Cubic TaNi4Ga from first principles

TaNi4Ga was derived from ZrNi4Ga (F-43m) by replacing Zr by Ta.

Method
The geometry is from r2SCAN (500 eV cutoff) under symmetry constraints. Values from PBEsol follow a separate relaxation.

Computing times, on virtual CPUs of a shared Intel Xeon server
Method | k-points | One run
r2SCAN | 10×10×10 | 84 s on 1 CPU
PBEsol | 10×10×10 | 53 s on 1 CPU
r2SCAN (second run) | 10×10×10 | 4.4 min on 1 CPU
HSE06 | 8×8×8 | 83 s on 6 CPUs
PBEsol+DMFT (w2dynamics) | 16×16×16 | not given
One run is the wall time to compute the 6-atom cell from scratch, at fixed geometry with those k-points, plus any analysis of its bands, orbitals and charges, which differs between methods. DMFT's k-points and times are for primitive cells, which can have fewer atoms, and one run covers its bands and all the iterations of its loop.

A machine-learned potential finds that this structure, once disturbed, distorts and gains at least 12 meV per atom. The properties listed below are for a state with no moment on Ni. The plasma energy is the unscreened one, from the bands' slopes on the Fermi surface, which was sampled on a fine grid of its own, and not on the k-mesh. It is not the plasmon's energy, which is shifted by transitions between bands. Among metals that have been measured, Drude fits to optical data mostly come within 10% of such values for simple and noble metals. They are up to about 40% lower for transition metals and their compounds, and lower still for strongly correlated ones. Spin-orbit coupling can matter with Ta: in tests on metals with 5d elements, it lowered the plasma energy by 5% typically and 17% at most. The product ρλ of resistivity and mean free path follows from the Fermi surface alone, which was sampled on a fine grid of its own, and not on the k-mesh. It assumes one mean free path λ for all electrons, and gives neither ρ nor λ by itself. The smaller it is, the less resistivity a thin film's or wire's surfaces add. As a guide to real films it is rough: among metals that have been measured, fits to resistivity against thickness match it for some, and are larger for most, at times tenfold. Spin-orbit coupling can matter with Ta: in tests on W and Pt, it raised ρλ by 10 to 25%.

Structure
The crystal is cubic (F-43m). Its primitive cell in fractional coordinates:
a, b, c = 4.682, 4.682, 4.682 Å; α, β, γ = 60°, 60°, 60°
Ni 0.3749 0.8753 0.3749
Ni 0.3749 0.3749 0.8753
Ni 0.3749 0.3749 0.3749
Ni 0.8753 0.3749 0.3749
Ga 0.75 0.75 0.75
Ta 0 0 0

Properties
Property | Method and value
Formation energy (eV/atom) | r2SCAN gives −0.229, PBEsol gives −0.275
Volume per atom (Å³) | r2SCAN gives 12.10, PBEsol gives 12.01
Drude plasma energy (mean over directions), in eV | r2SCAN gives 2.44, PBEsol gives 2.47
Resistivity times mean free path, ρλ (mean over directions), in 10⁻¹⁶ Ω m² | r2SCAN gives 14.3, PBEsol gives 14.3

It has no band gap in r2SCAN, and the states at the Fermi level are mainly Ni d. It has none in HSE06 either. Dynamical mean-field theory (PBEsol+DMFT in w2dynamics; U = 8.5 eV and J = 0.93 eV on Ni d) describes the paramagnet at 600 K. Such results depend on U and J. The paramagnet is a Fermi liquid. It has a mass enhancement of 1.3 and no large unscreened d moment.

Stability
At 0 K, PBEsol finds it unstable, with imaginary vibration at the zone centre (down to 90i cm⁻¹).